Relaxed structures: La2Zr2O7

In La2Zr2O7, one Zr atom in 8 was replaced by Ti, Sb or Lu. All runs used one cell of 44 atoms, in which the atoms and the lattice relaxed.

La2Zr2O7 (Fd-3m), relaxed in vdW-DF3-opt1 (Quantum ESPRESSO):
{"group": "Fd-3m", "origin": 2, "cell": {"a": 10.773}, "sites": [["La", "16c", 0, 0, 0], ["O", "8a", 0.125, 0.125, 0.125], ["O", "48f", 0.0826, 0.375, 0.875], ["Zr", "16d", 0, 0, 0.5]]}

La2Zr2O7 (Fd-3m), relaxed in r2SCAN+D3(BJ)-ATM (our DFT code):
{"group": "Fd-3m", "origin": 2, "cell": {"a": 10.793}, "sites": [["La", "16d", 0, 0, 0.5], ["O", "8b", 0.125, 0.125, 0.625], ["O", "48f", 0.0818, 0.375, 0.375], ["Zr", "16c", 0, 0, 0]]}

La2Zr2O7 (Fd-3m), relaxed in HISS (our DFT code):
{"group": "Fd-3m", "origin": 2, "cell": {"a": 10.768}, "sites": [["La", "16c", 0, 0, 0], ["O", "8a", 0.125, 0.125, 0.125], ["O", "48f", 0.0811, 0.375, 0.875], ["Zr", "16d", 0, 0, 0.5]]}

Ti substituting for Zr in La2Zr2O7 (Fd-3m), 1 in 8, relaxed in r2SCAN (our DFT code):
{"group": "P2/m", "cell": {"a": 7.614, "b": 7.613, "c": 10.766, "beta": 90.02}, "sites": [["La", "1a", 0, 0, 0], ["La", "1d", 0.5, 0, 0], ["La", "1f", 0, 0.5, 0.5], ["La", "1h", 0.5, 0.5, 0.5], ["La", "4o", 0.2478, 0.2482, 0.7477], ["O", "2m", 0.2416, 0, 0.5725], ["O", "2m", 0.2495, 0, 0.8741], ["O", "2m", 0.2498, 0, 0.1673], ["O", "2n", 0.2446, 0.5, 0.3341], ["O", "2n", 0.2486, 0.5, 0.6246], ["O", "2n", 0.2495, 0.5, 0.9177], ["O", "4o", 0.0426, 0.2934, 0.1268], ["O", "4o", 0.0471, 0.1935, 0.3796], ["O", "4o", 0.4557, 0.293, 0.1257], ["O", "4o", 0.4619, 0.2074, 0.3742], ["Ti", "1c", 0, 0, 0.5], ["Zr", "1b", 0, 0.5, 0], ["Zr", "1e", 0.5, 0.5, 0], ["Zr", "1g", 0.5, 0, 0.5], ["Zr", "4o", 0.2492, 0.2476, 0.252]]}

Ti substituting for Zr in La2Zr2O7 (Fd-3m), 1 in 8, relaxed in PBEsol (our DFT code):
{"group": "P2/m", "cell": {"a": 7.562, "b": 7.56, "c": 10.692, "beta": 90.04}, "sites": [["La", "1a", 0, 0, 0], ["La", "1d", 0.5, 0, 0], ["La", "1f", 0, 0.5, 0.5], ["La", "1h", 0.5, 0.5, 0.5], ["La", "4o", 0.2479, 0.2483, 0.7478], ["O", "2m", 0.2417, 0, 0.5735], ["O", "2m", 0.2495, 0, 0.8741], ["O", "2m", 0.2496, 0, 0.1659], ["O", "2n", 0.2446, 0.5, 0.3351], ["O", "2n", 0.2486, 0.5, 0.6246], ["O", "2n", 0.2495, 0.5, 0.9164], ["O", "4o", 0.0415, 0.2922, 0.1267], ["O", "4o", 0.0462, 0.1947, 0.3795], ["O", "4o", 0.4572, 0.2916, 0.1257], ["O", "4o", 0.4631, 0.2088, 0.3742], ["Ti", "1c", 0, 0, 0.5], ["Zr", "1b", 0, 0.5, 0], ["Zr", "1e", 0.5, 0.5, 0], ["Zr", "1g", 0.5, 0, 0.5], ["Zr", "4o", 0.2493, 0.2477, 0.252]]}

Ti substituting for Zr in La2Zr2O7 (Fd-3m), 1 in 8, relaxed in vdW-DF3-opt1 (Quantum ESPRESSO):
{"group": "P2/m", "cell": {"a": 7.587, "b": 7.584, "c": 10.727, "beta": 90.05}, "sites": [["La", "1a", 0, 0, 0], ["La", "1d", 0.5, 0, 0], ["La", "1f", 0, 0.5, 0.5], ["La", "1h", 0.5, 0.5, 0.5], ["La", "4o", 0.2478, 0.2483, 0.7478], ["O", "2m", 0.2417, 0, 0.5733], ["O", "2m", 0.2495, 0, 0.8741], ["O", "2m", 0.2497, 0, 0.1662], ["O", "2n", 0.2447, 0.5, 0.3348], ["O", "2n", 0.2487, 0.5, 0.6246], ["O", "2n", 0.2495, 0.5, 0.9167], ["O", "4o", 0.0418, 0.2925, 0.1267], ["O", "4o", 0.0464, 0.1945, 0.3796], ["O", "4o", 0.4569, 0.292, 0.1257], ["O", "4o", 0.4628, 0.2085, 0.3742], ["Ti", "1c", 0, 0, 0.5], ["Zr", "1b", 0, 0.5, 0], ["Zr", "1e", 0.5, 0.5, 0], ["Zr", "1g", 0.5, 0, 0.5], ["Zr", "4o", 0.2493, 0.2477, 0.252]]}

Ti substituting for Zr in La2Zr2O7 (Fd-3m), 1 in 8, relaxed in r2SCAN+D3(BJ)-ATM (our DFT code):
{"group": "P2/m", "cell": {"a": 7.6, "b": 7.598, "c": 10.746, "beta": 90.03}, "sites": [["La", "1a", 0, 0, 0], ["La", "1d", 0.5, 0, 0], ["La", "1f", 0, 0.5, 0.5], ["La", "1h", 0.5, 0.5, 0.5], ["La", "4o", 0.2477, 0.2482, 0.7477], ["O", "2m", 0.2415, 0, 0.5726], ["O", "2m", 0.2495, 0, 0.8741], ["O", "2m", 0.2498, 0, 0.167], ["O", "2n", 0.2446, 0.5, 0.3342], ["O", "2n", 0.2486, 0.5, 0.6246], ["O", "2n", 0.2495, 0.5, 0.9175], ["O", "4o", 0.0425, 0.2932, 0.1268], ["O", "4o", 0.047, 0.1937, 0.3797], ["O", "4o", 0.4559, 0.2928, 0.1257], ["O", "4o", 0.4621, 0.2076, 0.3742], ["Ti", "1c", 0, 0, 0.5], ["Zr", "1b", 0, 0.5, 0], ["Zr", "1e", 0.5, 0.5, 0], ["Zr", "1g", 0.5, 0, 0.5], ["Zr", "4o", 0.2493, 0.2476, 0.252]]}

Ti substituting for Zr in La2Zr2O7 (Fd-3m), 1 in 8, relaxed in HISS (our DFT code):
{"group": "P2/m", "cell": {"a": 7.58, "b": 7.579, "c": 10.718, "beta": 90.01}, "sites": [["La", "1a", 0, 0, 0], ["La", "1d", 0.5, 0, 0], ["La", "1f", 0, 0.5, 0.5], ["La", "1h", 0.5, 0.5, 0.5], ["La", "4o", 0.2478, 0.2482, 0.7477], ["O", "2m", 0.2412, 0, 0.5719], ["O", "2m", 0.2496, 0, 0.8741], ["O", "2m", 0.2499, 0, 0.1677], ["O", "2n", 0.2446, 0.5, 0.3337], ["O", "2n", 0.2486, 0.5, 0.6247], ["O", "2n", 0.2495, 0.5, 0.9182], ["O", "4o", 0.0431, 0.2937, 0.1268], ["O", "4o", 0.0473, 0.1929, 0.3799], ["O", "4o", 0.4551, 0.2935, 0.1257], ["O", "4o", 0.4616, 0.2069, 0.3742], ["Ti", "1c", 0, 0, 0.5], ["Zr", "1b", 0, 0.5, 0], ["Zr", "1e", 0.5, 0.5, 0], ["Zr", "1g", 0.5, 0, 0.5], ["Zr", "4o", 0.2493, 0.2475, 0.2521]]}

Ti substituting for Zr in La2Zr2O7 (Fd-3m), 1 in 8, relaxed in HSE06 (our DFT code):
{"group": "P2/m", "cell": {"a": 7.59, "b": 7.591, "c": 10.734, "beta": 90.0}, "sites": [["La", "1b", 0, 0.5, 0], ["La", "1c", 0, 0, 0.5], ["La", "1e", 0.5, 0.5, 0], ["La", "1g", 0.5, 0, 0.5], ["La", "4o", 0.2521, 0.2482, 0.7522], ["O", "2m", 0.2502, 0, 0.3326], ["O", "2m", 0.2504, 0, 0.6259], ["O", "2m", 0.2586, 0, 0.9278], ["O", "2n", 0.2505, 0.5, 0.5821], ["O", "2n", 0.2514, 0.5, 0.8753], ["O", "2n", 0.2555, 0.5, 0.1661], ["O", "4o", 0.0382, 0.2072, 0.1258], ["O", "4o", 0.0446, 0.2932, 0.3743], ["O", "4o", 0.4528, 0.1932, 0.1203], ["O", "4o", 0.4572, 0.2935, 0.3732], ["Ti", "1d", 0.5, 0, 0], ["Zr", "1a", 0, 0, 0], ["Zr", "1f", 0, 0.5, 0.5], ["Zr", "1h", 0.5, 0.5, 0.5], ["Zr", "4o", 0.2508, 0.2476, 0.248]]}

Sb substituting for Zr in La2Zr2O7 (Fd-3m), 1 in 8, spin-polarized, relaxed in r2SCAN (our DFT code):
{"group": "P2/m", "cell": {"a": 7.653, "b": 7.657, "c": 10.826, "beta": 90.05}, "sites": [["La", "1b", 0, 0.5, 0], ["La", "1c", 0, 0, 0.5], ["La", "1e", 0.5, 0.5, 0], ["La", "1g", 0.5, 0, 0.5], ["La", "4o", 0.2504, 0.2506, 0.7491], ["O", "2m", 0.2497, 0, 0.331], ["O", "2m", 0.2503, 0, 0.6243], ["O", "2m", 0.2512, 0, 0.9149], ["O", "2n", 0.2502, 0.5, 0.5812], ["O", "2n", 0.2507, 0.5, 0.1692], ["O", "2n", 0.2512, 0.5, 0.8748], ["O", "4o", 0.0406, 0.21, 0.1257], ["O", "4o", 0.0434, 0.2935, 0.3752], ["O", "4o", 0.4545, 0.2058, 0.1246], ["O", "4o", 0.4564, 0.2935, 0.3752], ["Sb", "1a", 0, 0, 0], ["Zr", "1d", 0.5, 0, 0], ["Zr", "1f", 0, 0.5, 0.5], ["Zr", "1h", 0.5, 0.5, 0.5], ["Zr", "4o", 0.2503, 0.2502, 0.2504]]}

Sb substituting for Zr in La2Zr2O7 (Fd-3m), 1 in 8, spin-polarized, relaxed in PBEsol (our DFT code):
{"group": "P2/m", "cell": {"a": 7.601, "b": 7.606, "c": 10.754, "beta": 90.05}, "sites": [["La", "1b", 0, 0.5, 0], ["La", "1c", 0, 0, 0.5], ["La", "1e", 0.5, 0.5, 0], ["La", "1g", 0.5, 0, 0.5], ["La", "4o", 0.2507, 0.2509, 0.7489], ["O", "2m", 0.2499, 0, 0.3323], ["O", "2m", 0.2503, 0, 0.6242], ["O", "2m", 0.2518, 0, 0.9133], ["O", "2n", 0.2502, 0.5, 0.5823], ["O", "2n", 0.2512, 0.5, 0.1682], ["O", "2n", 0.2513, 0.5, 0.8747], ["O", "4o", 0.0394, 0.2121, 0.1261], ["O", "4o", 0.0422, 0.2923, 0.3753], ["O", "4o", 0.4555, 0.2069, 0.1247], ["O", "4o", 0.4578, 0.2923, 0.3752], ["Sb", "1a", 0, 0, 0], ["Zr", "1d", 0.5, 0, 0], ["Zr", "1f", 0, 0.5, 0.5], ["Zr", "1h", 0.5, 0.5, 0.5], ["Zr", "4o", 0.2504, 0.2504, 0.2506]]}

Sb substituting for Zr in La2Zr2O7 (Fd-3m), 1 in 8, spin-polarized, relaxed in r2SCAN+D3(BJ)-ATM (our DFT code):
{"group": "P2/m", "cell": {"a": 7.637, "b": 7.642, "c": 10.805, "beta": 90.05}, "sites": [["La", "1b", 0, 0.5, 0], ["La", "1c", 0, 0, 0.5], ["La", "1e", 0.5, 0.5, 0], ["La", "1g", 0.5, 0, 0.5], ["La", "4o", 0.2505, 0.2507, 0.7491], ["O", "2m", 0.2497, 0, 0.3312], ["O", "2m", 0.2503, 0, 0.6243], ["O", "2m", 0.2511, 0, 0.915], ["O", "2n", 0.2502, 0.5, 0.5814], ["O", "2n", 0.2507, 0.5, 0.169], ["O", "2n", 0.2512, 0.5, 0.8748], ["O", "4o", 0.0406, 0.21, 0.1256], ["O", "4o", 0.0432, 0.2933, 0.3752], ["O", "4o", 0.4549, 0.2061, 0.1247], ["O", "4o", 0.4566, 0.2933, 0.3752], ["Sb", "1a", 0, 0, 0], ["Zr", "1d", 0.5, 0, 0], ["Zr", "1f", 0, 0.5, 0.5], ["Zr", "1h", 0.5, 0.5, 0.5], ["Zr", "4o", 0.2502, 0.2502, 0.2504]]}

Sb substituting for Zr in La2Zr2O7 (Fd-3m), 1 in 8, spin-polarized, relaxed in HISS (our DFT code):
{"group": "P2/m", "cell": {"a": 7.618, "b": 7.622, "c": 10.777, "beta": 90.04}, "sites": [["La", "1b", 0, 0.5, 0], ["La", "1c", 0, 0, 0.5], ["La", "1e", 0.5, 0.5, 0], ["La", "1g", 0.5, 0, 0.5], ["La", "4o", 0.2503, 0.2505, 0.7494], ["O", "2m", 0.2497, 0, 0.3305], ["O", "2m", 0.2502, 0, 0.6244], ["O", "2m", 0.251, 0, 0.9159], ["O", "2n", 0.2502, 0.5, 0.5808], ["O", "2n", 0.2509, 0.5, 0.1695], ["O", "2n", 0.251, 0.5, 0.8748], ["O", "4o", 0.0413, 0.2092, 0.1256], ["O", "4o", 0.0439, 0.2939, 0.3752], ["O", "4o", 0.4544, 0.2055, 0.1246], ["O", "4o", 0.4559, 0.294, 0.3751], ["Sb", "1a", 0, 0, 0], ["Zr", "1d", 0.5, 0, 0], ["Zr", "1f", 0, 0.5, 0.5], ["Zr", "1h", 0.5, 0.5, 0.5], ["Zr", "4o", 0.2502, 0.2502, 0.2503]]}

Sb substituting for Zr in La2Zr2O7 (Fd-3m), 1 in 8, spin-polarized, relaxed in HSE06 (our DFT code):
{"group": "P2/m", "cell": {"a": 7.631, "b": 7.635, "c": 10.795, "beta": 90.04}, "sites": [["La", "1b", 0, 0.5, 0], ["La", "1c", 0, 0, 0.5], ["La", "1e", 0.5, 0.5, 0], ["La", "1g", 0.5, 0, 0.5], ["La", "4o", 0.2503, 0.2507, 0.7491], ["O", "2m", 0.2497, 0, 0.3307], ["O", "2m", 0.2502, 0, 0.6243], ["O", "2m", 0.2515, 0, 0.915], ["O", "2n", 0.2502, 0.5, 0.581], ["O", "2n", 0.251, 0.5, 0.1694], ["O", "2n", 0.2512, 0.5, 0.8748], ["O", "4o", 0.0407, 0.2103, 0.1259], ["O", "4o", 0.0437, 0.2937, 0.3753], ["O", "4o", 0.4542, 0.2057, 0.1246], ["O", "4o", 0.4562, 0.2937, 0.3752], ["Sb", "1a", 0, 0, 0], ["Zr", "1d", 0.5, 0, 0], ["Zr", "1f", 0, 0.5, 0.5], ["Zr", "1h", 0.5, 0.5, 0.5], ["Zr", "4o", 0.2503, 0.2503, 0.2504]]}

Lu substituting for Zr in La2Zr2O7 (Fd-3m), 1 in 8, spin-polarized, relaxed in r2SCAN (our DFT code):
{"group": "P2/m", "cell": {"a": 7.65, "b": 7.675, "c": 10.826, "beta": 90.25}, "sites": [["La", "1b", 0, 0.5, 0], ["La", "1c", 0, 0, 0.5], ["La", "1e", 0.5, 0.5, 0], ["La", "1g", 0.5, 0, 0.5], ["La", "4o", 0.25, 0.2498, 0.7503], ["Lu", "1a", 0, 0, 0], ["O", "2m", 0.2489, 0, 0.3302], ["O", "2m", 0.2508, 0, 0.624], ["O", "2m", 0.2556, 0, 0.9113], ["O", "2n", 0.2505, 0.5, 0.581], ["O", "2n", 0.252, 0.5, 0.8746], ["O", "2n", 0.2531, 0.5, 0.1699], ["O", "4o", 0.0372, 0.2164, 0.128], ["O", "4o", 0.0432, 0.2932, 0.3759], ["O", "4o", 0.4519, 0.2058, 0.124], ["O", "4o", 0.455, 0.2936, 0.3755], ["Zr", "1d", 0.5, 0, 0], ["Zr", "1f", 0, 0.5, 0.5], ["Zr", "1h", 0.5, 0.5, 0.5], ["Zr", "4o", 0.2489, 0.2503, 0.25]]}

Lu substituting for Zr in La2Zr2O7 (Fd-3m), 1 in 8, spin-polarized, relaxed in PBEsol (our DFT code):
{"group": "P2/m", "cell": {"a": 7.595, "b": 7.622, "c": 10.752, "beta": 90.28}, "sites": [["La", "1b", 0, 0.5, 0], ["La", "1c", 0, 0, 0.5], ["La", "1e", 0.5, 0.5, 0], ["La", "1g", 0.5, 0, 0.5], ["La", "4o", 0.25, 0.2498, 0.7503], ["Lu", "1a", 0, 0, 0], ["O", "2m", 0.249, 0, 0.3313], ["O", "2m", 0.2508, 0, 0.6241], ["O", "2m", 0.2557, 0, 0.91], ["O", "2n", 0.2505, 0.5, 0.5822], ["O", "2n", 0.252, 0.5, 0.8745], ["O", "2n", 0.2533, 0.5, 0.1685], ["O", "4o", 0.0356, 0.2179, 0.1283], ["O", "4o", 0.042, 0.2919, 0.3761], ["O", "4o", 0.4531, 0.207, 0.124], ["O", "4o", 0.4561, 0.2924, 0.3756], ["Zr", "1d", 0.5, 0, 0], ["Zr", "1f", 0, 0.5, 0.5], ["Zr", "1h", 0.5, 0.5, 0.5], ["Zr", "4o", 0.2485, 0.2503, 0.2499]]}

Lu substituting for Zr in La2Zr2O7 (Fd-3m), 1 in 8, spin-polarized, relaxed in r2SCAN+D3(BJ)-ATM (our DFT code):
{"group": "P2/m", "cell": {"a": 7.635, "b": 7.66, "c": 10.805, "beta": 90.26}, "sites": [["La", "1b", 0, 0.5, 0], ["La", "1c", 0, 0, 0.5], ["La", "1e", 0.5, 0.5, 0], ["La", "1g", 0.5, 0, 0.5], ["La", "4o", 0.2503, 0.2498, 0.7503], ["Lu", "1a", 0, 0, 0], ["O", "2m", 0.2488, 0, 0.3303], ["O", "2m", 0.2508, 0, 0.6241], ["O", "2m", 0.2555, 0, 0.9113], ["O", "2n", 0.2505, 0.5, 0.5811], ["O", "2n", 0.252, 0.5, 0.8746], ["O", "2n", 0.253, 0.5, 0.1696], ["O", "4o", 0.037, 0.2164, 0.1279], ["O", "4o", 0.0432, 0.2931, 0.376], ["O", "4o", 0.4523, 0.206, 0.124], ["O", "4o", 0.4552, 0.2934, 0.3755], ["Zr", "1d", 0.5, 0, 0], ["Zr", "1f", 0, 0.5, 0.5], ["Zr", "1h", 0.5, 0.5, 0.5], ["Zr", "4o", 0.2487, 0.2503, 0.2499]]}

Lu substituting for Zr in La2Zr2O7 (Fd-3m), 1 in 8, spin-polarized, relaxed in HSE06 (our DFT code):
{"group": "P2/m", "cell": {"a": 7.628, "b": 7.658, "c": 10.808, "beta": 90.26}, "sites": [["La", "1b", 0, 0.5, 0], ["La", "1c", 0, 0, 0.5], ["La", "1e", 0.5, 0.5, 0], ["La", "1g", 0.5, 0, 0.5], ["La", "4o", 0.2496, 0.2505, 0.7497], ["Lu", "1a", 0, 0, 0], ["O", "2m", 0.2484, 0, 0.3295], ["O", "2m", 0.2508, 0, 0.6239], ["O", "2m", 0.2569, 0, 0.9098], ["O", "2n", 0.2505, 0.5, 0.5808], ["O", "2n", 0.2526, 0.5, 0.8744], ["O", "2n", 0.2541, 0.5, 0.1704], ["O", "4o", 0.0362, 0.2184, 0.1288], ["O", "4o", 0.0436, 0.2936, 0.3762], ["O", "4o", 0.4506, 0.2049, 0.1236], ["O", "4o", 0.4545, 0.294, 0.3756], ["Zr", "1d", 0.5, 0, 0], ["Zr", "1f", 0, 0.5, 0.5], ["Zr", "1h", 0.5, 0.5, 0.5], ["Zr", "4o", 0.2488, 0.2506, 0.2502]]}
